Relaxed structures: Ca2PbSn5

Superlattices of Ca2PbSn5 and La2PbSn5 were built with (001) interfaces. Each has n planes of Ca and then n of La, and n was varied. Each stands free: its atoms and lattice relaxed, so the two kinds of layer share one in-plane lattice. The two pure crystals are given unstrained, in the same structure.

CaLaPbSn5 (Pmm2), 3 + 3 superlattice, relaxed in PBEsol (VASP):
{"group": "Pmm2", "cell": {"a": 4.739, "b": 4.748, "c": 28.447}, "sites": [["Ca", "1a", 0, 0, 0.5826], ["Ca", "1a", 0, 0, 0.7515], ["Ca", "1a", 0, 0, 0.9144], ["La", "1a", 0, 0, 0.0848], ["La", "1a", 0, 0, 0.2488], ["La", "1a", 0, 0, 0.4186], ["Pb", "1c", 0.5, 0, 0.334], ["Pb", "1c", 0.5, 0, 0.6673], ["Pb", "1c", 0.5, 0, 0.9969], ["Sn", "1b", 0, 0.5, 0.1663], ["Sn", "1b", 0, 0.5, 0.334], ["Sn", "1b", 0, 0.5, 0.503], ["Sn", "1b", 0, 0.5, 0.6674], ["Sn", "1b", 0, 0.5, 0.8326], ["Sn", "1b", 0, 0.5, 0.9974], ["Sn", "1c", 0.5, 0, 0.1663], ["Sn", "1c", 0.5, 0, 0.5028], ["Sn", "1c", 0.5, 0, 0.8326], ["Sn", "1d", 0.5, 0.5, 0.0827], ["Sn", "1d", 0.5, 0.5, 0.2486], ["Sn", "1d", 0.5, 0.5, 0.4195], ["Sn", "1d", 0.5, 0.5, 0.5829], ["Sn", "1d", 0.5, 0.5, 0.751], ["Sn", "1d", 0.5, 0.5, 0.9139]]}
